ScAlBN3 (Cmcm)

ScAlBN3 was modelled from GaAlBN3 (Cmcm; itself made from BN by substitution) by replacing Ga by Sc.

rev-vdW-DF2: plane-wave DFT (VASP), gave the structure
r2SCAN+rVV10: meta-GGA DFT (VASP), at the rev-vdW-DF2 geometry

Computing times, on virtual CPUs of a shared server
Method | k-points | One run
rev-vdW-DF2 (VASP) | 8×8×5 | 4 min on 1 CPU
r2SCAN+rVV10 (VASP) | 8×8×5 | 16 min on 1 CPU
One run is the wall time to compute the 12-atom cell from scratch, at fixed geometry with those k-points, plus any analysis of its bands, orbitals and charges, which differs between methods.

A machine-learned potential finds that this structure, once disturbed, distorts and gains at least 258 meV per atom.

The crystal is orthorhombic (Cmcm). Its primitive cell in fractional coordinates:
a, b, c = 2.993, 8.614, 4.676 Å; α, β, γ = 90°, 90°, 80°
B 0.2123 0.5754 0.75
B 0.7877 0.4246 0.25
N 0.1234 0.7532 0.75
N 0.5498 0.9003 0.25
N 0.4502 0.0997 0.75
N 0.8766 0.2468 0.25
N 0.75 0.4999 0.75
N 0.25 0.5001 0.25
Al 0.4424 0.1151 0.25
Al 0.5576 0.8849 0.75
Sc 0.1286 0.7427 0.25
Sc 0.8714 0.2573 0.75

Sc has 5 N at 2.01 to 2.34 Å; Al has 5 N at 1.82 to 2.34 Å; B has 3 N at 1.51 to 1.63 Å.

Property | rev-vdW-DF2 | r2SCAN+rVV10
Band gap (eV) | 0.07 | 0.33
Formation energy (eV/atom) | −1.085 | n/a
Volume per atom (Å³) | 9.89 | n/a
Harmonic-mean electron mass (m_e) | n/a | 0.668